Relaxed structures: Sc3RhNi2

Films of Sc3RhNi2 were cut with (110) or (101) faces. Each has the bulk's composition, and bare surfaces. Indices refer to the conventional cell of the ordered crystal (P4/mmm). On the cubic axes of the simpler crystal in which Ni and Rh aren't told apart, (110) is of the type {110} and (101) is of the type {310}. The in-plane lattice was held at the bulk's, and all atoms relaxed.

Sc3RhNi2 (P4/mmm), relaxed in r2SCAN:
{"group": "P4/mmm", "cell": {"a": 3.163, "c": 9.552}, "sites": [["Ni", "2h", 0.5, 0.5, 0.1643], ["Rh", "1d", 0.5, 0.5, 0.5], ["Sc", "1a", 0, 0, 0], ["Sc", "2g", 0, 0, 0.3291]]}

Sc3RhNi2 (P4/mmm), relaxed in PBEsol:
{"group": "P4/mmm", "cell": {"a": 3.134, "c": 9.507}, "sites": [["Ni", "2h", 0.5, 0.5, 0.1644], ["Rh", "1d", 0.5, 0.5, 0.5], ["Sc", "1a", 0, 0, 0], ["Sc", "2g", 0, 0, 0.329]]}

The (110) surface of Sc3RhNi2 (P4/mmm), 8.9 Å film, relaxed in r2SCAN:
24
Lattice="9.5566 0 0 0 4.4725 0 0 0 19.672" pbc="T T F"
Sc 3.195 2.236 6.4
Sc 6.362 2.236 6.4
Sc 0 2.236 6.481
Rh 4.778 0 6.634
Ni 1.573 0 6.776
Ni 7.984 0 6.776
Ni 1.599 2.236 8.593
Ni 7.958 2.236 8.593
Sc 3.17 0 8.722
Sc 6.387 0 8.722
Rh 4.778 2.236 8.689
Sc 0 0 8.762
Sc 0 2.236 10.91
Rh 4.778 0 10.983
Sc 3.17 2.236 10.95
Sc 6.387 2.236 10.95
Ni 1.599 0 11.079
Ni 7.958 0 11.079
Ni 1.573 2.236 12.896
Ni 7.984 2.236 12.896
Rh 4.778 2.236 13.038
Sc 0 0 13.191
Sc 3.195 0 13.272
Sc 6.362 0 13.272

The (110) surface of Sc3RhNi2 (P4/mmm), 8.9 Å film, relaxed in PBEsol:
24
Lattice="9.5076 0 0 0 4.432 0 0 0 19.672" pbc="T T F"
Sc 3.182 2.216 6.425
Sc 6.326 2.216 6.425
Sc 0 2.216 6.502
Rh 4.754 0 6.667
Ni 1.564 0 6.801
Ni 7.944 0 6.801
Ni 1.59 2.216 8.585
Ni 7.918 2.216 8.585
Sc 3.15 0 8.737
Sc 6.357 0 8.737
Rh 4.754 2.216 8.697
Sc 0 0 8.775
Sc 0 2.216 10.896
Sc 3.15 2.216 10.935
Sc 6.357 2.216 10.935
Rh 4.754 0 10.975
Ni 1.59 0 11.087
Ni 7.918 0 11.087
Ni 1.564 2.216 12.871
Ni 7.944 2.216 12.871
Rh 4.754 2.216 13.005
Sc 0 0 13.17
Sc 3.182 0 13.247
Sc 6.326 0 13.247

The (101) surface of Sc3RhNi2 (P4/mmm), 9.0 Å film, relaxed in r2SCAN:
18
Lattice="10.0663 0 0 0 3.1625 0 0 0 20.9749" pbc="T T F"
Sc 5.855 0 6.583
Ni 1.022 1.581 6.752
Sc 9.095 0 7.421
Rh 4.153 1.581 7.602
Sc 2.06 0 8.414
Ni 7.097 1.581 8.358
Ni 10.024 1.581 9.339
Sc 5.113 0 9.597
Sc 8.053 0 10.487
Rh 3.019 1.581 10.487
Sc 0.925 0 11.378
Ni 6.081 1.581 11.636
Sc 3.979 0 12.561
Ni 9.008 1.581 12.617
Rh 1.885 1.581 13.373
Sc 7.01 0 13.554
Ni 5.017 1.581 14.223
Sc 0.184 0 14.392

The (101) surface of Sc3RhNi2 (P4/mmm), 9.0 Å film, relaxed in PBEsol:
18
Lattice="10.0107 0 0 0 3.1339 0 0 0 20.9749" pbc="T T F"
Sc 5.821 0 6.607
Ni 0.999 1.567 6.786
Sc 9.033 0 7.444
Rh 4.124 1.567 7.626
Sc 2.04 0 8.434
Ni 7.043 1.567 8.385
Ni 9.955 1.567 9.35
Sc 5.083 0 9.603
Sc 8.008 0 10.487
Rh 3.003 1.567 10.487
Sc 0.922 0 11.371
Ni 6.061 1.567 11.625
Sc 3.965 0 12.541
Ni 8.973 1.567 12.59
Rh 1.881 1.567 13.349
Sc 6.983 0 13.531
Ni 5.006 1.567 14.189
Sc 0.184 0 14.368
